Relaxed structures: MgCdIn4O8

One point defect at a time was put into MgCdIn4O8: O vacancy (next to 3 In and 1 Mg); In interstitial. The perfect cell has 28 atoms. Its lattice was held, and the atoms relaxed.

MgCdIn4O8 (R3m), relaxed in r2SCAN:
{"group": "R3m", "cell": {"a": 6.428, "c": 15.585}, "sites": [["Cd", "3a", 0, 0, 0.4978], ["In", "3a", 0, 0, 0.8799], ["In", "9b", 0.0053, 0.5027, 0.0011], ["Mg", "3a", 0, 0, 0.1211], ["O", "3a", 0, 0, 0.2542], ["O", "3a", 0, 0, 0.7443], ["O", "9b", 0.0178, 0.5089, 0.2576], ["O", "9b", 0.1699, 0.3398, 0.0756]]}

MgCdIn4O8 (R3m), relaxed in PBEsol:
{"group": "R3m", "cell": {"a": 6.431, "c": 15.566}, "sites": [["Cd", "3a", 0, 0, 0.4977], ["In", "3a", 0, 0, 0.8802], ["In", "9b", 0.0056, 0.5028, 0.0011], ["Mg", "3a", 0, 0, 0.1212], ["O", "3a", 0, 0, 0.2542], ["O", "3a", 0, 0, 0.7443], ["O", "9b", 0.0185, 0.5092, 0.2573], ["O", "9b", 0.17, 0.3401, 0.0758]]}

MgCdIn4O8 (R3m), relaxed in r2SCAN+D3(BJ)-ATM:
{"group": "R3m", "cell": {"a": 6.416, "c": 15.546}, "sites": [["Cd", "3a", 0, 0, 0.4978], ["In", "3a", 0, 0, 0.8799], ["In", "9b", 0.0053, 0.5027, 0.0011], ["Mg", "3a", 0, 0, 0.1212], ["O", "3a", 0, 0, 0.254], ["O", "3a", 0, 0, 0.7443], ["O", "9b", 0.0178, 0.5089, 0.2575], ["O", "9b", 0.1697, 0.3394, 0.0757]]}

A neutral O vacancy (next to 3 In and 1 Mg) in MgCdIn4O8 (R3m), 28-atom cell, relaxed in r2SCAN:
27
Lattice="3.2141 5.5671 0 3.2141 -5.5671 0 0 -3.7114 -10.3901" pbc="T T T"
In 1.633 -6.48 -10.385
In 4.796 -6.48 -10.385
In 3.214 -3.741 -10.385
O 3.214 -7.364 -9.208
O 1.658 -4.669 -9.208
O 4.77 -4.669 -9.208
O 3.214 -1.856 -9.2
Mg 3.214 1.856 -8.856
Cd 3.214 -5.567 -7.788
In 3.214 -1.856 -7.073
O 3.214 -3.802 -6.362
O 1.528 -0.882 -6.362
O 4.9 -0.882 -6.362
In 1.676 0.967 -5.166
In 4.753 0.967 -5.166
In 3.214 3.632 -5.166
O 3.214 -5.567 -4.048
O 1.587 -2.795 -3.928
O 4.841 -2.795 -3.928
O 3.214 0.023 -3.928
Mg 3.214 -1.856 -3.262
Cd 3.214 1.856 -2.597
In 3.214 -5.567 -1.965
O 3.214 -1.856 -1.207
O 1.663 0.96 -1.157
O 4.765 0.96 -1.157
O 3.214 3.647 -1.157

A neutral O vacancy (next to 3 In and 1 Mg) in MgCdIn4O8 (R3m), 28-atom cell, relaxed in PBEsol:
27
Lattice="3.2154 5.5692 0 3.2154 -5.5692 0 0 -3.7128 -10.3776" pbc="T T T"
In 1.635 -6.482 -10.371
In 4.796 -6.482 -10.371
In 3.215 -3.744 -10.371
O 3.215 -7.363 -9.192
O 1.662 -4.672 -9.192
O 4.769 -4.672 -9.192
O 3.215 -1.856 -9.192
Mg 3.215 1.856 -8.847
Cd 3.215 -5.569 -7.779
In 3.215 -1.856 -7.065
O 3.215 -3.808 -6.357
O 1.526 -0.881 -6.357
O 4.905 -0.881 -6.357
In 1.671 0.965 -5.156
In 4.76 0.965 -5.156
In 3.215 3.64 -5.156
O 3.215 -5.569 -4.039
O 1.583 -2.799 -3.927
O 4.848 -2.799 -3.927
O 3.215 0.028 -3.927
Mg 3.215 -1.856 -3.259
Cd 3.215 1.856 -2.595
In 3.215 -5.569 -1.953
O 3.215 -1.856 -1.209
O 1.668 0.963 -1.161
O 4.763 0.963 -1.161
O 3.215 3.643 -1.161

A neutral O vacancy (next to 3 In and 1 Mg) in MgCdIn4O8 (R3m), 28-atom cell, relaxed in r2SCAN+D3(BJ)-ATM:
27
Lattice="3.2079 5.5562 0 3.2079 -5.5562 0 0 -3.7041 -10.3643" pbc="T T T"
In 1.629 -6.467 -10.359
In 4.786 -6.467 -10.359
In 3.208 -3.734 -10.359
O 3.208 -7.352 -9.182
O 1.653 -4.658 -9.182
O 4.763 -4.658 -9.182
O 3.208 -1.852 -9.177
Mg 3.208 1.852 -8.815
Cd 3.208 -5.556 -7.769
In 3.208 -1.852 -7.056
O 3.208 -3.795 -6.348
O 1.526 -0.881 -6.348
O 4.89 -0.881 -6.348
In 1.674 0.966 -5.157
In 4.742 0.966 -5.157
In 3.208 3.624 -5.157
O 3.208 -5.556 -4.041
O 1.586 -2.789 -3.919
O 4.83 -2.789 -3.919
O 3.208 0.021 -3.919
Mg 3.208 -1.852 -3.253
Cd 3.208 1.852 -2.592
In 3.208 -5.556 -1.961
O 3.208 -1.852 -1.206
O 1.66 0.958 -1.156
O 4.756 0.958 -1.156
O 3.208 3.639 -1.156

A neutral In interstitial in MgCdIn4O8 (R3m), 28-atom cell, relaxed in r2SCAN:
29
Lattice="3.2141 5.5671 0 3.2141 -5.5671 0 0 -3.7114 -10.3901" pbc="T T T"
In 3.253 -3.796 -10.388
In 1.612 -1.048 -10.274
In 4.875 -1.051 -10.245
O 1.638 -4.698 -9.256
O 4.826 -4.695 -9.29
O 3.236 -1.998 -9.165
O 3.26 -7.445 -9.145
Mg 3.22 1.817 -8.524
Cd 3.202 -5.537 -7.861
In 3.189 -1.724 -7.077
O 3.135 -3.703 -6.535
O 3.101 2.044 -6.51
O 1.468 -0.784 -6.399
O 4.886 -0.769 -6.355
In 4.747 -4.478 -5.357
In 1.492 -4.422 -5.413
In 3.18 -7.277 -5.188
O 3.123 0.299 -4.189
O 3.154 -5.186 -4.052
O 4.596 -2.784 -4.01
O 1.399 -2.732 -4.029
In 4.22 -0.941 -2.963
Mg 2.837 -3.38 -2.886
Cd 3.035 1.944 -2.659
In 3.356 -5.894 -1.761
O 4.953 1.122 -1.361
O 3.215 -2.035 -1.268
O 1.727 0.864 -1.198
O 3.272 3.339 -0.995

A neutral In interstitial in MgCdIn4O8 (R3m), 28-atom cell, relaxed in PBEsol:
29
Lattice="3.2154 5.5692 0 3.2154 -5.5692 0 0 -3.7128 -10.3776" pbc="T T T"
In 3.269 -3.794 -10.373
In 1.615 -1.043 -10.264
In 4.879 -1.048 -10.234
O 1.641 -4.695 -9.255
O 4.832 -4.7 -9.273
O 3.24 -1.987 -9.151
O 3.263 -7.445 -9.133
Mg 3.225 1.817 -8.512
Cd 3.198 -5.54 -7.858
In 3.182 -1.729 -7.06
O 3.126 -3.714 -6.529
O 3.091 2.041 -6.501
O 1.455 -0.788 -6.399
O 4.884 -0.766 -6.361
In 1.482 -4.429 -5.405
In 4.737 -4.488 -5.349
In 3.167 -7.287 -5.184
O 3.115 0.294 -4.186
O 3.151 -5.211 -4.019
O 4.597 -2.783 -4.003
O 1.398 -2.734 -4.031
In 4.232 -0.925 -2.951
Mg 2.841 -3.373 -2.883
Cd 3.036 1.946 -2.671
In 3.38 -5.881 -1.736
O 4.956 1.105 -1.356
O 3.223 -2.038 -1.263
O 1.754 0.876 -1.195
O 3.277 3.344 -1.02

A neutral In interstitial in MgCdIn4O8 (R3m), 28-atom cell, relaxed in r2SCAN+D3(BJ)-ATM:
29
Lattice="3.2079 5.5562 0 3.2079 -5.5562 0 0 -3.7041 -10.3643" pbc="T T T"
In 4.866 -1.052 -10.216
In 1.608 -1.05 -10.247
O 4.819 -4.688 -9.265
O 1.633 -4.688 -9.235
O 3.254 -7.434 -9.118
O 3.229 -1.998 -9.141
Mg 3.215 1.81 -8.502
Cd 3.195 -5.526 -7.843
In 3.183 -1.716 -7.059
O 3.128 -3.693 -6.523
O 3.095 2.046 -6.495
O 1.463 -0.782 -6.383
O 4.876 -0.763 -6.339
In 1.49 -4.408 -5.399
In 4.738 -4.466 -5.348
In 3.172 -7.258 -5.169
O 3.115 0.299 -4.182
O 3.149 -5.174 -4.04
O 4.586 -2.776 -4.004
O 1.402 -2.72 -4.015
In 4.207 -0.939 -2.955
Mg 2.836 -3.377 -2.875
Cd 3.03 1.941 -2.654
In 3.351 -5.889 -1.76
O 4.943 1.114 -1.356
O 3.206 -2.035 -1.266
O 1.722 0.862 -1.199
O 3.266 3.329 -0.991
In 3.25 -0.086 -0.002
